Crystal record: WZrTe4 (Pmn21)

WZrTe4 was modelled from WMoTe4 (Pmn21; itself made from WTe2 by substitution) by replacing Mo by Zr.

How was it computed?
We optimised the atoms and lattice with plane-wave PBE+D3(BJ), keeping the symmetry.

Computing times, on virtual CPUs of a shared Intel Xeon (Granite Rapids) server
Method | k-points | One run
PBE+D3(BJ) | 9×5×3 | 4.3 min on 1 CPU
r2SCAN+D3(BJ)+SOC | 9×5×3 | 9.5 min on 4 CPUs
One run is the wall time to compute the 12-atom cell from scratch, at fixed geometry with those k-points, plus any analysis of its bands, orbitals and charges, which differs between methods.

The density of states is a broadened average over interpolated bands, and can be 20% or more from the value at the Fermi level itself.

Where are the atoms?
data_WZrTe4
_symmetry_space_group_name_H-M 'Pmn21'
_symmetry_Int_Tables_number 31
_cell_length_a 3.505
_cell_length_b 6.77
_cell_length_c 13.165
_cell_angle_alpha 90
_cell_angle_beta 90
_cell_angle_gamma 90
loop_
_atom_site_label
_atom_site_fract_x
_atom_site_fract_y
_atom_site_fract_z
Zr1 0 0.5367 0.5025
Te1 0 0.1409 0.4009
Te2 0 0.3308 0.8457
Te3 0 0.8129 0.6658
Te4 0 0.7274 0.1176
W1 0 0.0923 0.0128

What does the calculation predict?
Method | Formation energy (eV/atom) | Volume per atom (Å³) | Density of states within 0.4 eV of E_F (states/eV per atom)
PBE+D3(BJ) | −0.356 | 26.03 | 0.51

It has no band gap in PBE+D3(BJ), and the states at the Fermi level are mainly Te p, W d and Zr d.